Monoclinic Ca2Ga4Se7S from first principles

Ca2Ga4Se7S was built from CaGa2S4 (Cccm) by replacing 87.5% of the S by Se in an ordered pattern.

How was it computed?
We optimised the atoms and lattice with plane-wave r2SCAN, keeping the symmetry. We then ran the hybrid HSE06 on the result. For comparison we relaxed it with PBEsol.

Computing times, on virtual CPUs of a shared Intel Xeon server
Method | k-points | One run
r2SCAN | 5×5×3 | 4.9 min on 2 CPUs
PBEsol | 5×5×3 | 3.1 min on 2 CPUs
HSE06 | 3×3×2 | 3.8 min on 2 CPUs
DD-PBE0 | 3×3×2 | 3.2 min on 2 CPUs
One run is the wall time to compute the 14-atom cell from scratch, at fixed geometry with those k-points, plus any analysis of its bands, orbitals and charges, which differs between methods. One run of DD-PBE0 leaves out the run for its permittivity.

The formation energy's elemental references include the S8 molecule.

What does the calculation predict?
Property | r2SCAN | HSE06 | PBEsol
Band gap (eV) | 2.21 | 2.79 | 1.71
Formation energy (eV/atom) | −1.183 | n/a | −1.014
Volume per atom (Å³) | 25.07 | n/a | 24.07
Mean static permittivity | 11.9 | n/a | 12.8
Bulk modulus (GPa) | n/a | n/a | 38
Harmonic-mean electron mass (m_e) | 0.387 | n/a | 0.362

In r2SCAN the gap is indirect; the valence edge is mainly Se p; the conduction edge is mainly Ga s and Se p.

What is known of its stability?
At 0 K, r2SCAN finds no imaginary vibration at the zone centre.

Where are the atoms?
The crystal is monoclinic, Pm (No. 6), with a = 6.118 Å, b = 10.629 Å, c = 6.162 Å, β = 118.9°. Its sites are Se 2c (0.005, 0.1724, 0.501), 2c (0.499, 0.3261, 0.999), 1a (0.306, 0, 0.151), 1b (0.152, 1/2, 0.304), 1b (0.846, 1/2, 0.691); S 1a (0.692, 0, 0.866); Ca 2c (0.991, 0.2464, 0.994); Ga 1a (0.740, 0, 0.265), 1a (0.274, 0, 0.739), 1b (0.265, 1/2, 0.735), 1b (0.734, 1/2, 0.261). Ca has 1 S at 3.07 and 7 Se at 3.12 to 3.20 Å.